Relaxed structures: In2GaB3N3P3

One point defect at a time was put into In2GaB3N3P3: Ga-on-In antisite; B interstitial; P interstitial. The perfect cell has 36 atoms. Its lattice was held, and the atoms relaxed.

A neutral Ga-on-In antisite in In2GaB3N3P3 (P31m), 36-atom cell, relaxed in PBE:
{"group": "R3", "cell": {"a": 9.962, "c": 16.823}, "sites": [["B", "9b", 0.2176, 0.7753, 0.7928], ["B", "9b", 0.2186, 0.7755, 0.4572], ["B", "9b", 0.2198, 0.7738, 0.1274], ["Ga", "3a", 0, 0, 0.5989], ["Ga", "9b", 0.0014, 0.6697, 0.5972], ["In", "3a", 0, 0, 0.2707], ["In", "3a", 0, 0, 0.9361], ["In", "9b", 0.0004, 0.3317, 0.6038], ["N", "9b", 0.207, 0.7698, 0.8852], ["N", "9b", 0.2093, 0.7707, 0.55], ["N", "9b", 0.2151, 0.1182, 0.5543], ["P", "3a", 0, 0, 0.0857], ["P", "3a", 0, 0, 0.4192], ["P", "3a", 0, 0, 0.7452], ["P", "9b", 0.001, 0.6671, 0.0771], ["P", "9b", 0.0012, 0.3338, 0.0865]]}

A neutral B interstitial in In2GaB3N3P3 (P31m), 36-atom cell, relaxed in PBE:
37
Lattice="4.9812 -2.8759 -5.6077 4.9812 2.8759 5.6077 0 -5.7518 5.6077" pbc="T T T"
In 5.184 -4.698 -2.785
In 3.318 -1.932 -2.581
Ga 6.645 -1.919 -2.529
N 5.085 -2.825 -1.757
B 4.996 -2.853 -0.219
B 3.305 -5.743 0.354
P 3.312 -1.918 0.45
P 6.6 -1.893 0.547
P 5.043 -4.757 0.551
In 8.321 -5.017 2.823
Ga 6.469 -1.818 2.881
In 4.993 -4.783 3.027
In 3.337 -1.921 2.971
In 4.992 0.946 2.971
Ga 1.635 -4.778 3.128
N 8.198 -2.816 3.102
N 3.204 -5.685 3.848
N 6.649 -5.867 3.851
N 1.648 -2.996 3.871
N 5.13 -2.808 3.854
N 6.658 -0.163 3.854
N 3.211 0.063 3.852
B 8.225 -2.831 4.411
B 6.629 -5.776 5.389
B 3.284 -5.731 5.4
B 1.66 -2.917 5.406
B 5.025 -2.852 5.391
B 6.643 -0.05 5.391
B 3.277 0.025 5.397
P 3.324 -1.925 6.004
P 4.989 0.959 6.004
P 4.977 -4.785 6.058
P 8.301 -4.865 6.159
P 1.661 -4.794 6.233
P 6.587 -1.886 6.334
N 5.079 -2.805 9.479
B 5.016 -2.855 11.013

A neutral P interstitial in In2GaB3N3P3 (P31m), 36-atom cell, spin-polarized, relaxed in PBE:
37
Lattice="4.9812 -2.8759 -5.6077 4.9812 2.8759 5.6077 0 -5.7518 5.6077" pbc="T T T"
In 4.919 -4.744 -2.692
In 3.288 -1.898 -2.719
Ga 6.659 -1.927 -2.308
N 5.03 -2.786 -1.784
B 6.478 -5.614 -0.319
B 4.981 -2.83 -0.248
P 4.875 -4.651 0.401
P 3.363 -1.97 0.416
P 6.616 -1.902 0.639
P 5.729 -7.142 0.73
P 2.476 0.487 1.143
In 4.948 -4.775 2.888
In 8.228 -4.764 2.916
In 3.279 -1.863 2.938
In 4.913 0.968 2.938
Ga 1.609 -4.763 3.1
Ga 6.571 -1.876 3.075
N 6.588 -5.839 3.824
N 3.197 -5.68 3.793
N 1.597 -2.935 3.78
N 5.028 -2.805 3.827
N 8.136 -2.78 3.805
N 6.603 -0.077 3.827
N 3.242 0.045 3.989
B 3.5 -5.855 5.269
B 9.762 -5.679 5.289
B 6.602 -5.775 5.36
B 4.955 -2.857 5.368
B 8.173 -2.801 5.353
B 6.612 0.014 5.368
B 3.31 0.006 5.504
P 5.048 -4.803 6.024
P 8.126 -4.772 6.008
P 3.241 -1.945 6.062
P 4.965 1.041 6.062
P 6.562 -1.871 6.217
N 5 -2.791 9.387
